Relaxed structures: LaYAl2O6

In LaYAl2O6, every Al atom was replaced by Sc, Ti or Fe. Each began in the structure of LaYAl2O6, and the atoms and the lattice relaxed within its symmetry.

LaYSc2O6 (P4/mmm), unstable to distortion according to a learned potential, relaxed in PBE:
{"group": "P4/mmm", "cell": {"a": 5.716, "c": 4.039}, "sites": [["La", "1d", 0.5, 0.5, 0.5], ["O", "2e", 0, 0.5, 0.5], ["O", "4j", 0.2469, 0.2469, 0], ["Sc", "2f", 0, 0.5, 0], ["Y", "1b", 0, 0, 0.5]]}

LaYTi2O6 (P4/mmm), unstable to distortion according to a learned potential, relaxed in PBE:
{"group": "P4/mmm", "cell": {"a": 5.548, "c": 3.91}, "sites": [["La", "1d", 0.5, 0.5, 0.5], ["O", "2e", 0, 0.5, 0.5], ["O", "4j", 0.2456, 0.2456, 0], ["Ti", "2f", 0, 0.5, 0], ["Y", "1b", 0, 0, 0.5]]}

LaYTi2O6 (P4/mmm), held on the lattice of LaYAl2O6, relaxed in PBE:
{"group": "P4/mmm", "cell": {"a": 5.327, "c": 3.757}, "sites": [["La", "1d", 0.5, 0.5, 0.5], ["O", "2e", 0, 0.5, 0.5], ["O", "4j", 0.2443, 0.2443, 0], ["Ti", "2f", 0, 0.5, 0], ["Y", "1b", 0, 0, 0.5]]}
